Relaxed structures: NiCr2SnO6

Biaxial strain was applied to NiCr2SnO6 in the (11-20) plane. Positive strain is tensile. The atoms and the rest of the lattice relaxed, so that the only stress is the imposed one.

NiCr2SnO6 (R3), -1.5% biaxial strain in the (11-20) plane, spin-polarized, relaxed in r2SCAN (VASP):
10
Lattice="3.9135 -2.6827 2.5897 0.4637 -5.3516 -0.0001 3.9136 -2.6828 -2.5899" pbc="T T T"
O 4.476 -5.948 -1.872
O 2.163 -4.894 -0.852
O 4.247 -3.272 -0.717
Ni 8.191 -10.6 0.003
Cr 6.509 -8.396 0.001
Sn 4.071 -5.275 -0.007
Cr 2.377 -3.07 -0.002
O 5.854 -4.895 0.854
O 3.343 -6.83 1.046
O 3.119 -4.149 1.545

NiCr2SnO6 (R3), -1.5% biaxial strain in the (11-20) plane, spin-polarized, relaxed in PBEsol (VASP):
10
Lattice="3.8851 -2.6567 2.5801 0.4509 -5.3136 -0.0003 3.8853 -2.6569 -2.5807" pbc="T T T"
O 4.44 -5.901 -1.894
O 2.137 -4.852 -0.863
O 4.221 -3.228 -0.71
Ni 8.119 -10.504 0.001
Cr 6.445 -8.313 0
Sn 4.053 -5.253 -0.007
Cr 2.36 -3.049 -0.002
O 5.831 -4.838 0.867
O 3.292 -6.795 1.056
O 3.081 -4.116 1.548

NiCr2SnO6 (R3), -0.75% biaxial strain in the (11-20) plane, spin-polarized, relaxed in r2SCAN (VASP):
10
Lattice="3.9434 -2.7032 2.5732 0.4673 -5.3923 0.0001 3.9433 -2.7032 -2.5731" pbc="T T T"
O 4.51 -5.996 -1.863
O 2.182 -4.928 -0.844
O 4.279 -3.301 -0.71
Ni 8.254 -10.675 0.002
Cr 6.556 -8.466 0.001
Sn 4.101 -5.307 -0.003
Cr 2.397 -3.097 -0.001
O 5.896 -4.93 0.846
O 3.37 -6.881 1.031
O 3.142 -4.183 1.543

NiCr2SnO6 (R3), -0.75% biaxial strain in the (11-20) plane, spin-polarized, relaxed in PBEsol (VASP):
10
Lattice="3.9147 -2.677 2.5625 0.4543 -5.3541 -0.0001 3.9148 -2.6771 -2.5627" pbc="T T T"
O 4.475 -5.949 -1.885
O 2.155 -4.886 -0.854
O 4.253 -3.258 -0.703
Ni 8.18 -10.578 0.001
Cr 6.492 -8.382 0
Sn 4.083 -5.284 -0.004
Cr 2.38 -3.076 -0.001
O 5.873 -4.873 0.858
O 3.319 -6.846 1.041
O 3.104 -4.15 1.545

NiCr2SnO6 (R3), +0.75% biaxial strain in the (11-20) plane, spin-polarized, relaxed in r2SCAN (VASP):
10
Lattice="4.0029 -2.744 2.5401 0.4743 -5.4738 -0.0001 4.003 -2.7441 -2.5404" pbc="T T T"
O 4.579 -6.092 -1.846
O 2.221 -4.998 -0.828
O 4.343 -3.361 -0.698
Ni 8.378 -10.824 -0.002
Cr 6.65 -8.606 -0.001
Sn 4.161 -5.372 0.003
Cr 2.437 -3.151 0.001
O 5.98 -5.002 0.829
O 3.425 -6.982 1.003
O 3.19 -4.251 1.537

NiCr2SnO6 (R3), +0.75% biaxial strain in the (11-20) plane, spin-polarized, relaxed in PBEsol (VASP):
10
Lattice="3.9739 -2.7175 2.5276 0.4612 -5.435 0 3.974 -2.7175 -2.5276" pbc="T T T"
O 4.544 -6.044 -1.866
O 2.192 -4.955 -0.837
O 4.318 -3.317 -0.689
Ni 8.301 -10.726 -0.001
Cr 6.584 -8.521 -0.001
Sn 4.142 -5.348 0.003
Cr 2.42 -3.128 0.001
O 5.957 -4.944 0.84
O 3.374 -6.947 1.012
O 3.15 -4.217 1.537

NiCr2SnO6 (R3), +1.5% biaxial strain in the (11-20) plane, spin-polarized, relaxed in r2SCAN (VASP):
10
Lattice="4.0326 -2.7642 2.5234 0.4778 -5.5146 -0.0005 4.0329 -2.7647 -2.5244" pbc="T T T"
O 4.613 -6.14 -1.838
O 2.24 -5.032 -0.821
O 4.375 -3.39 -0.692
Ni 8.441 -10.898 -0.004
Cr 6.697 -8.675 -0.002
Sn 4.191 -5.405 0.006
Cr 2.456 -3.178 0.001
O 6.021 -5.037 0.821
O 3.452 -7.033 0.989
O 3.214 -4.286 1.533

NiCr2SnO6 (R3), +1.5% biaxial strain in the (11-20) plane, spin-polarized, relaxed in PBEsol (VASP):
10
Lattice="4.0035 -2.7376 2.51 0.4646 -5.4754 -0.0001 4.0036 -2.7378 -2.5104" pbc="T T T"
O 4.579 -6.092 -1.857
O 2.211 -4.99 -0.829
O 4.35 -3.346 -0.684
Ni 8.362 -10.8 -0.002
Cr 6.63 -8.59 -0.001
Sn 4.172 -5.38 0.007
Cr 2.44 -3.155 0.002
O 5.999 -4.979 0.831
O 3.401 -6.997 0.998
O 3.173 -4.251 1.533

NiCr2SnO6 (R3), +1.5% biaxial strain in the (11-20) plane, other dimensions held, spin-polarized, relaxed in r2SCAN (VASP):
10
Lattice="4.0327 -2.7645 2.5565 0.4778 -5.5146 0 4.0327 -2.7645 -2.5565" pbc="T T T"
O 4.612 -6.138 -1.854
O 2.243 -5.033 -0.834
O 4.375 -3.389 -0.699
Ni 8.439 -10.901 -0.001
Cr 6.7 -8.671 -0.001
Sn 4.189 -5.409 0.003
Cr 2.455 -3.175 0.001
O 6.022 -5.04 0.832
O 3.453 -7.032 1.009
O 3.213 -4.286 1.542

NiCr2SnO6 (R3), +1.5% biaxial strain in the (11-20) plane, other dimensions held, spin-polarized, relaxed in PBEsol (VASP):
10
Lattice="4.0035 -2.7377 2.545 0.4646 -5.4754 0 4.0035 -2.7377 -2.545" pbc="T T T"
O 4.577 -6.091 -1.875
O 2.215 -4.991 -0.844
O 4.349 -3.345 -0.69
Ni 8.36 -10.802 0
Cr 6.634 -8.585 -0.001
Sn 4.17 -5.383 0.003
Cr 2.438 -3.152 0.001
O 6 -4.982 0.843
O 3.402 -6.996 1.019
O 3.173 -4.253 1.544
